Relaxed structures: Ge3Si

Shear strain was applied to Ge3Si between [001] and [010]. The strain is the decrease of the right angle between them, in hundredths of a radian. Indices refer to the conventional cell of the ordered crystal (Cm). On the cubic axes of the simpler crystal in which Si and Ge aren't told apart, [001] is of the type <100> and [010] is of the type <110>. Only the atoms relaxed in the strained cells.

Ge3Si (Cm), relaxed in PBE:
{"group": "Cm", "cell": {"a": 13.31, "b": 4.021, "c": 11.343, "beta": 115.19}, "sites": [["Ge", "2a", 0.0007, 0.5, 0.1272], ["Ge", "2a", 0.1635, 0.5, 0.8269], ["Ge", "2a", 0.1663, 0.5, 0.3403], ["Ge", "2a", 0.1663, 0, 0.9563], ["Ge", "2a", 0.3328, 0, 0.1693], ["Ge", "2a", 0.3335, 0.5, 0.7876], ["Ge", "2a", 0.3343, 0, 0.6602], ["Ge", "2a", 0.336, 0.5, 0.299], ["Ge", "2a", 0.4993, 0.5, 0.9997], ["Si", "2a", 0.0036, 0, 0.5039], ["Si", "2a", 0.1638, 0, 0.4606], ["Si", "2a", 0.5, 0, 0.619]]}

Ge3Si (Cm), +2.25% shear strain between [001] and [010], relaxed in PBE:
12
Lattice="-0.0452 -4.0208 0 2.8553 2.0422 6.0218 -8.488 1.9146 6.0218" pbc="T T T"
Ge -1.511 -2.02 4.047
Ge -5.595 -0.069 4.026
Ge -0.035 -0.009 4.008
Si -4.189 -0.04 6.021
Ge 1.393 0.023 6.03
Si -2.84 1.973 6.065
Ge -5.621 -0.069 7.991
Ge -0.086 -0.012 8.025
Ge -7.05 1.941 8.025
Si -1.442 1.998 7.995
Ge -4.212 -0.037 10.038
Ge -5.633 3.949 12.035

Ge3Si (Cm), +4.5% shear strain between [001] and [010], relaxed in PBE:
12
Lattice="-0.0905 -4.0208 0 2.8779 2.0741 6.0218 -8.4654 1.8189 6.0218" pbc="T T T"
Ge -1.534 -2.03 4.047
Ge -5.594 -0.139 4.026
Ge -0.034 -0.02 4.008
Si -4.189 -0.079 6.021
Ge 1.392 0.047 6.03
Si -2.817 1.934 6.065
Ge -5.619 -0.139 7.991
Ge -0.085 -0.024 8.025
Ge -7.028 1.871 8.025
Si -1.42 1.986 7.995
Ge -4.213 -0.073 10.038
Ge -5.587 3.876 12.035

Ge3Si (Cm), +6.75% shear strain between [001] and [010], relaxed in PBE:
12
Lattice="-0.1357 -4.0208 0 2.9005 2.106 6.0218 -8.4427 1.7231 6.0218" pbc="T T T"
Ge -1.558 -2.04 4.047
Ge -5.593 -0.208 4.026
Ge -0.033 -0.029 4.008
Si -4.19 -0.119 6.021
Ge 1.391 0.071 6.03
Si -2.793 1.896 6.065
Ge -5.618 -0.208 7.991
Ge -0.085 -0.036 8.025
Ge -7.007 1.802 8.025
Si -1.398 1.974 7.995
Ge -4.214 -0.11 10.038
Ge -5.541 3.804 12.035
